Relaxed structures: CaSiO3

In CaSiO3, one Ca atom in 7 was replaced by K, Re or Ir. All runs used one cell of 35 atoms, in which the atoms and the lattice relaxed.

K substituting for Ca in CaSiO3 (Pm-3m), 1 in 7, relaxed in r2SCAN (VASP):
{"group": "R-3", "cell": {"a": 13.409, "c": 6.208}, "sites": [["Ca", "18f", 0.0473, 0.81, 0.6678], ["K", "3a", 0, 0, 0], ["O", "9e", 0, 0.5, 0], ["O", "18f", 0.0242, 0.4039, 0.3298], ["O", "18f", 0.0247, 0.903, 0.3391], ["O", "18f", 0.0737, 0.2197, 0.9984], ["Si", "3b", 0, 0, 0.5], ["Si", "18f", 0.0474, 0.81, 0.1669]]}

K substituting for Ca in CaSiO3 (Pm-3m), 1 in 7, relaxed in PBEsol (VASP):
{"group": "R-3", "cell": {"a": 13.408, "c": 6.208}, "sites": [["Ca", "18f", 0.0473, 0.8099, 0.6674], ["K", "3a", 0, 0, 0], ["O", "9e", 0, 0.5, 0], ["O", "18f", 0.0243, 0.4038, 0.3294], ["O", "18f", 0.0248, 0.903, 0.3393], ["O", "18f", 0.0739, 0.2201, 0.9981], ["Si", "3b", 0, 0, 0.5], ["Si", "18f", 0.0474, 0.8099, 0.1669]]}

Re substituting for Ca in CaSiO3 (Pm-3m), 1 in 7, spin-polarized, relaxed in r2SCAN (VASP):
{"group": "R-3", "cell": {"a": 13.405, "c": 6.205}, "sites": [["Ca", "18f", 0.0475, 0.8099, 0.6682], ["O", "9e", 0, 0.5, 0], ["O", "18f", 0.0241, 0.4044, 0.3314], ["O", "18f", 0.0243, 0.9043, 0.3355], ["O", "18f", 0.0725, 0.2167, 0.9991], ["Re", "3a", 0, 0, 0], ["Si", "3b", 0, 0, 0.5], ["Si", "18f", 0.0478, 0.8089, 0.1675]]}

Re substituting for Ca in CaSiO3 (Pm-3m), 1 in 7, spin-polarized, relaxed in PBEsol (VASP):
{"group": "R-3", "cell": {"a": 13.4, "c": 6.203}, "sites": [["Ca", "18f", 0.0473, 0.8099, 0.6685], ["O", "9e", 0, 0.5, 0], ["O", "18f", 0.0242, 0.4044, 0.3314], ["O", "18f", 0.0244, 0.9043, 0.3356], ["O", "18f", 0.0725, 0.2168, 0.999], ["Re", "3a", 0, 0, 0], ["Si", "3b", 0, 0, 0.5], ["Si", "18f", 0.0478, 0.8089, 0.1674]]}

Ir substituting for Ca in CaSiO3 (Pm-3m), 1 in 7, spin-polarized, relaxed in r2SCAN (VASP):
{"group": "R-3", "cell": {"a": 13.394, "c": 6.198}, "sites": [["Ca", "18f", 0.0472, 0.8102, 0.6694], ["Ir", "3a", 0, 0, 0], ["O", "9e", 0, 0.5, 0], ["O", "18f", 0.0242, 0.4045, 0.3315], ["O", "18f", 0.0243, 0.9045, 0.3349], ["O", "18f", 0.0724, 0.2166, 0.9992], ["Si", "3b", 0, 0, 0.5], ["Si", "18f", 0.0479, 0.809, 0.1673]]}

Ir substituting for Ca in CaSiO3 (Pm-3m), 1 in 7, spin-polarized, relaxed in PBEsol (VASP):
{"group": "R-3", "cell": {"a": 13.389, "c": 6.193}, "sites": [["Ca", "18f", 0.047, 0.8103, 0.6701], ["Ir", "3a", 0, 0, 0], ["O", "9e", 0, 0.5, 0], ["O", "18f", 0.0243, 0.4046, 0.3313], ["O", "18f", 0.0244, 0.9046, 0.3347], ["O", "18f", 0.0725, 0.2168, 0.9991], ["Si", "3b", 0, 0, 0.5], ["Si", "18f", 0.0479, 0.809, 0.1672]]}
